Crystal record: MoAl2Cu (Pmmm)

This crystal was derived from MoPt2Cu (Pmmm) by replacing Pt by Al.

We optimised the atoms and lattice with plane-wave r2SCAN in our DFT code, keeping the symmetry. For comparison we relaxed it with the hybrid HSE06 (our DFT code).

Computing times, on virtual CPUs of a shared AMD EPYC server
Method | k-points | One run
r2SCAN (our DFT code) | 15×11×8 | 46 s on 1 CPU
r2SCAN+SOC (our DFT code) | 15×11×8 | 75 s on 1 CPU
HISS (our DFT code) | 12×9×7 | 29 s on 4 CPUs
HSE06 (our DFT code) | 12×9×7 | 29 s on 4 CPUs
PBEsol+DMFT (w2dynamics) | 18×14×8 | not given
One run is the wall time to compute the 4-atom cell from scratch, at fixed geometry with those k-points, plus any analysis of its bands, orbitals and charges, which differs between methods. DMFT's k-points and times are for primitive cells, which can have fewer atoms, and one run covers its bands and all the iterations of its loop.

A machine-learned potential finds that this structure, once disturbed, distorts and gains at least 35 meV per atom. The plasma energy is the unscreened one, from the bands' slopes on the Fermi surface, which was sampled on a fine grid of its own, and not on the k-mesh. It is not the plasmon's energy, which is shifted by transitions between bands. Among metals that have been measured, Drude fits to optical data mostly come within 10% of such values for simple and noble metals. They are up to about 40% lower for transition metals and their compounds, and lower still for strongly correlated ones. The mean over directions is a root mean square. The product ρλ of resistivity and mean free path follows from the Fermi surface alone, which was sampled on a fine grid of its own, and not on the k-mesh. It assumes one mean free path λ for all electrons, and gives neither ρ nor λ by itself. The smaller it is, the less resistivity a thin film's or wire's surfaces add. As a guide to real films it is rough: among metals that have been measured, fits to resistivity against thickness match it for some, and are larger for most, at times tenfold. The mean over directions is a harmonic one. HSE06 tends to make a metal's bands too wide and its moments too large, so a GGA is often nearer to measurement.

The crystal is orthorhombic, Pmmm (No. 47), with a = 2.781 Å, b = 3.489 Å, c = 5.807 Å. Its sites are Cu 1c (0, 0, 1/2); Mo 1a (0, 0, 0); Al 2t (1/2, 1/2, 0.259).

At 0 K, PBEsol in our DFT code finds no imaginary vibration at the zone centre, though the machine-learned potential PET-OMat-S finds it unstable, with imaginary vibration in a supercell of 64 atoms (down to 91i cm⁻¹).

Property | Method and value
Formation energy (eV/atom) | r2SCAN gives −0.139, HSE06 gives −0.121
Volume per atom (Å³) | r2SCAN gives 14.09, HSE06 gives 14.22
Drude plasma energy (mean over directions), in eV | r2SCAN gives 5.71
Resistivity times mean free path, ρλ (mean over directions), in 10⁻¹⁶ Ω m² | r2SCAN gives 9.32

It has no band gap in r2SCAN, and the states at the Fermi level are mainly Mo d and Al p. It has none in HISS or HSE06 either. mBEEF in the program VASP has no result, as its relaxation didn't settle in 14 steps. The force field EAM has no result, as it relaxes the crystal to another structure. Dynamical mean-field theory (PBEsol+DMFT in w2dynamics; U = 3.2 eV and J = 0.53 eV on Mo d) describes the paramagnet at 600 K. Such results depend on U and J. The paramagnet is a Fermi liquid. It has a mass enhancement of 1.1 and no large unscreened d moment.